Relaxed structures: MgCd5Se6

In MgCd5Se6, every Cd atom was replaced by Zn, Hg or Pb. Each began in the structure of MgCd5Se6, and the atoms and the lattice relaxed within its symmetry.

MgCd5Se6 (R3), relaxed in r2SCAN (VASP):
{"group": "R3", "cell": {"a": 7.481, "c": 21.128}, "sites": [["Cd", "3a", 0, 0, 0.0019], ["Cd", "3a", 0, 0, 0.3326], ["Cd", "9b", 0.0011, 0.6647, 0.1663], ["Mg", "3a", 0, 0, 0.6667], ["Se", "3a", 0, 0, 0.2067], ["Se", "3a", 0, 0, 0.5446], ["Se", "3a", 0, 0, 0.8759], ["Se", "9b", 0.0093, 0.6683, 0.3737]]}

MgCd5Se6 (R3), relaxed in PBEsol (Quantum ESPRESSO):
{"group": "R3", "cell": {"a": 7.431, "c": 20.995}, "sites": [["Cd", "3a", 0, 0, 0.0014], ["Cd", "3a", 0, 0, 0.3328], ["Cd", "9b", 0.0011, 0.6654, 0.1663], ["Mg", "3a", 0, 0, 0.6668], ["Se", "3a", 0, 0, 0.2071], ["Se", "3a", 0, 0, 0.5438], ["Se", "3a", 0, 0, 0.8755], ["Se", "9b", 0.0067, 0.6678, 0.374]]}

MgZn5Se6 (R3), relaxed in r2SCAN (VASP):
{"group": "R3", "cell": {"a": 6.989, "c": 19.841}, "sites": [["Mg", "3a", 0, 0, 0.3327], ["Se", "3a", 0, 0, 0.1266], ["Se", "3a", 0, 0, 0.4612], ["Se", "3a", 0, 0, 0.7902], ["Se", "9b", 0.0119, 0.6766, 0.6242], ["Zn", "3a", 0, 0, 0.0021], ["Zn", "3a", 0, 0, 0.6655], ["Zn", "9b", 0.0038, 0.668, 0.5003]]}

MgZn5Se6 (R3), relaxed in PBEsol (Quantum ESPRESSO):
{"group": "R3", "cell": {"a": 6.951, "c": 19.725}, "sites": [["Mg", "3a", 0, 0, 0.3323], ["Se", "3a", 0, 0, 0.1269], ["Se", "3a", 0, 0, 0.4615], ["Se", "3a", 0, 0, 0.7901], ["Se", "9b", 0.014, 0.6785, 0.624], ["Zn", "3a", 0, 0, 0.0024], ["Zn", "3a", 0, 0, 0.6658], ["Zn", "9b", 0.0039, 0.668, 0.5002]]}

MgHg5Se6 (R3), relaxed in PBEsol (Quantum ESPRESSO):
{"group": "R3", "cell": {"a": 7.474, "c": 21.188}, "sites": [["Hg", "3a", 0, 0, 0.6677], ["Hg", "3a", 0, 0, 0.9979], ["Hg", "9b", 0.0028, 0.6689, 0.1672], ["Mg", "3a", 0, 0, 0.3336], ["Se", "3a", 0, 0, 0.1238], ["Se", "3a", 0, 0, 0.456], ["Se", "3a", 0, 0, 0.7932], ["Se", "9b", 0.0017, 0.6747, 0.2926]]}

MgPb5Se6 (R32), unstable to distortion according to a learned potential, relaxed in PBEsol (Quantum ESPRESSO):
{"group": "R32", "cell": {"a": 8.717, "c": 18.086}, "sites": [["Mg", "3a", 0, 0, 0], ["Pb", "6c", 0, 0, 0.332], ["Pb", "9e", 0, 0.6647, 0.5], ["Se", "3b", 0, 0, 0.5], ["Se", "6c", 0, 0, 0.1611], ["Se", "9d", 0, 0.6937, 0]]}

MgZn5Se6 (R3), held on the lattice of MgCd5Se6, relaxed in r2SCAN (VASP):
{"group": "R3", "cell": {"a": 7.481, "c": 21.13}, "sites": [["Mg", "3a", 0, 0, 0.3329], ["Se", "3a", 0, 0, 0.1262], ["Se", "3a", 0, 0, 0.4618], ["Se", "3a", 0, 0, 0.7909], ["Se", "9b", 0.0121, 0.6776, 0.6243], ["Zn", "3a", 0, 0, 0.0003], ["Zn", "3a", 0, 0, 0.6653], ["Zn", "9b", 0.0038, 0.6693, 0.5004]]}

MgZn5Se6 (R3), held on the lattice of MgCd5Se6, relaxed in PBEsol (Quantum ESPRESSO):
{"group": "R3", "cell": {"a": 7.431, "c": 20.995}, "sites": [["Mg", "3a", 0, 0, 0.6671], ["Se", "3a", 0, 0, 0.2093], ["Se", "3a", 0, 0, 0.5375], ["Se", "3a", 0, 0, 0.8737], ["Se", "9b", 0.0013, 0.6538, 0.7092], ["Zn", "3a", 0, 0, 0.3349], ["Zn", "3a", 0, 0, 0.9997], ["Zn", "9b", 0.0018, 0.6641, 0.8329]]}
